Relaxed structures: Ga2TeSe

In Ga2TeSe, one Te atom in 8 was replaced by Cl, As or Sb. All runs used one cell of 32 atoms, in which the atoms and the lattice relaxed.

Ga2TeSe (P-6m2), relaxed in r2SCAN+D3(BJ) (VASP):
{"group": "P-6m2", "cell": {"a": 3.922, "c": 16.478}, "sites": [["Ga", "2g", 0, 0, 0.0733], ["Ga", "2i", "2/3", "1/3", 0.4262], ["Se", "2h", "1/3", "2/3", 0.3607], ["Te", "2i", "2/3", "1/3", 0.1535]]}

Ga2TeSe (P-6m2), relaxed in rev-vdW-DF2 (VASP):
{"group": "P-6m2", "cell": {"a": 3.977, "c": 16.218}, "sites": [["Ga", "2g", 0, 0, 0.0753], ["Ga", "2i", "2/3", "1/3", 0.4241], ["Se", "2h", "1/3", "2/3", 0.357], ["Te", "2i", "2/3", "1/3", 0.1574]]}

Cl substituting for Te in Ga2TeSe (P-6m2), 1 in 8, relaxed in r2SCAN+D3(BJ) (VASP):
{"group": "P3m1", "cell": {"a": 7.829, "c": 16.428}, "sites": [["Cl", "1a", 0, 0, 0.8745], ["Ga", "1a", 0, 0, 0.4247], ["Ga", "1a", 0, 0, 0.5732], ["Ga", "1c", "2/3", "1/3", 0.0732], ["Ga", "1c", "2/3", "1/3", 0.9252], ["Ga", "3d", 0.1701, 0.3402, 0.0736], ["Ga", "3d", 0.1786, 0.3571, 0.9267], ["Ga", "3d", 0.5005, 0.0009, 0.4253], ["Ga", "3d", 0.5005, 0.001, 0.5738], ["Se", "1b", "1/3", "2/3", 0.3605], ["Se", "1b", "1/3", "2/3", 0.6385], ["Se", "3d", 0.3325, 0.1663, 0.6398], ["Se", "3d", 0.3339, 0.167, 0.3594], ["Te", "1a", 0, 0, 0.1485], ["Te", "3d", 0.5006, 0.0012, 0.1554], ["Te", "3d", 0.5014, 0.0028, 0.84]]}

Cl substituting for Te in Ga2TeSe (P-6m2), 1 in 8, relaxed in rev-vdW-DF2 (VASP):
{"group": "P3m1", "cell": {"a": 7.906, "c": 16.337}, "sites": [["Cl", "1a", 0, 0, 0.8678], ["Ga", "1a", 0, 0, 0.4238], ["Ga", "1a", 0, 0, 0.5746], ["Ga", "1c", "2/3", "1/3", 0.0738], ["Ga", "1c", "2/3", "1/3", 0.924], ["Ga", "3d", 0.1664, 0.3328, 0.0759], ["Ga", "3d", 0.1765, 0.3529, 0.9251], ["Ga", "3d", 0.5002, 0.0004, 0.4242], ["Ga", "3d", 0.5003, 0.0006, 0.5753], ["Se", "1b", "1/3", "2/3", 0.3568], ["Se", "1b", "1/3", "2/3", 0.6423], ["Se", "3d", 0.3314, 0.1657, 0.6431], ["Se", "3d", 0.3331, 0.1665, 0.3563], ["Te", "1a", 0, 0, 0.1576], ["Te", "3d", 0.5007, 0.0015, 0.1572], ["Te", "3d", 0.5028, 0.0055, 0.8361]]}

As substituting for Te in Ga2TeSe (P-6m2), 1 in 8, spin-polarized, relaxed in r2SCAN+D3(BJ) (VASP):
{"group": "P3m1", "cell": {"a": 7.853, "c": 16.011}, "sites": [["As", "1a", 0, 0, 0.8474], ["Ga", "1a", 0, 0, 0.426], ["Ga", "1a", 0, 0, 0.5785], ["Ga", "1c", "2/3", "1/3", 0.0736], ["Ga", "1c", "2/3", "1/3", 0.9224], ["Ga", "3d", 0.1547, 0.3095, 0.919], ["Ga", "3d", 0.1658, 0.3315, 0.071], ["Ga", "3d", 0.5003, 0.0006, 0.4261], ["Ga", "3d", 0.5006, 0.0012, 0.5785], ["Se", "1b", "1/3", "2/3", 0.3595], ["Se", "1b", "1/3", "2/3", 0.6441], ["Se", "3d", 0.3325, 0.1663, 0.6456], ["Se", "3d", 0.3334, 0.1667, 0.3588], ["Te", "1a", 0, 0, 0.1551], ["Te", "3d", 0.0018, 0.5009, 0.1534], ["Te", "3d", 0.0022, 0.5011, 0.8454]]}

As substituting for Te in Ga2TeSe (P-6m2), 1 in 8, spin-polarized, relaxed in rev-vdW-DF2 (VASP):
{"group": "P3m1", "cell": {"a": 7.93, "c": 15.949}, "sites": [["As", "1a", 0, 0, 0.8427], ["Ga", "1a", 0, 0, 0.425], ["Ga", "1a", 0, 0, 0.5797], ["Ga", "1c", "2/3", "1/3", 0.0746], ["Ga", "1c", "2/3", "1/3", 0.9214], ["Ga", "3d", 0.154, 0.308, 0.9179], ["Ga", "3d", 0.1658, 0.3315, 0.0719], ["Ga", "3d", 0.5004, 0.0008, 0.4251], ["Ga", "3d", 0.5007, 0.0014, 0.5797], ["Se", "1b", "1/3", "2/3", 0.3567], ["Se", "1b", "1/3", "2/3", 0.6471], ["Se", "3d", 0.3324, 0.1662, 0.6487], ["Se", "3d", 0.3333, 0.1667, 0.3559], ["Te", "1a", 0, 0, 0.1578], ["Te", "3d", 0.0019, 0.5009, 0.1561], ["Te", "3d", 0.0026, 0.5013, 0.8431]]}

Sb substituting for Te in Ga2TeSe (P-6m2), 1 in 8, spin-polarized, relaxed in r2SCAN+D3(BJ) (VASP):
{"group": "P3m1", "cell": {"a": 7.847, "c": 16.272}, "sites": [["Ga", "1a", 0, 0, 0.4254], ["Ga", "1a", 0, 0, 0.5752], ["Ga", "1c", "2/3", "1/3", 0.0745], ["Ga", "1c", "2/3", "1/3", 0.9257], ["Ga", "3d", 0.1584, 0.3167, 0.9253], ["Ga", "3d", 0.1662, 0.3323, 0.0741], ["Ga", "3d", 0.5, 0.0001, 0.4251], ["Ga", "3d", 0.5002, 0.0003, 0.5749], ["Sb", "1a", 0, 0, 0.8356], ["Se", "1b", "1/3", "2/3", 0.3591], ["Se", "1b", "1/3", "2/3", 0.6407], ["Se", "3d", 0.3333, 0.1667, 0.3591], ["Se", "3d", 0.3335, 0.1667, 0.641], ["Te", "1a", 0, 0, 0.1566], ["Te", "3d", 0.0003, 0.5002, 0.1551], ["Te", "3d", 0.0033, 0.5016, 0.8479]]}

Sb substituting for Te in Ga2TeSe (P-6m2), 1 in 8, spin-polarized, relaxed in rev-vdW-DF2 (VASP):
{"group": "P3m1", "cell": {"a": 7.923, "c": 16.197}, "sites": [["Ga", "1a", 0, 0, 0.4242], ["Ga", "1a", 0, 0, 0.5763], ["Ga", "1c", "2/3", "1/3", 0.0757], ["Ga", "1c", "2/3", "1/3", 0.9246], ["Ga", "3d", 0.1576, 0.3152, 0.9241], ["Ga", "3d", 0.1662, 0.3324, 0.075], ["Ga", "3d", 0.5, 0.0001, 0.4241], ["Ga", "3d", 0.5002, 0.0004, 0.5761], ["Sb", "1a", 0, 0, 0.8318], ["Se", "1b", "1/3", "2/3", 0.3561], ["Se", "1b", "1/3", "2/3", 0.6438], ["Se", "3d", 0.3333, "1/6", 0.6441], ["Se", "3d", 0.3334, 0.1667, 0.3561], ["Te", "1a", 0, 0, 0.1593], ["Te", "3d", 0.0005, 0.5002, 0.1578], ["Te", "3d", 0.0037, 0.5018, 0.8454]]}
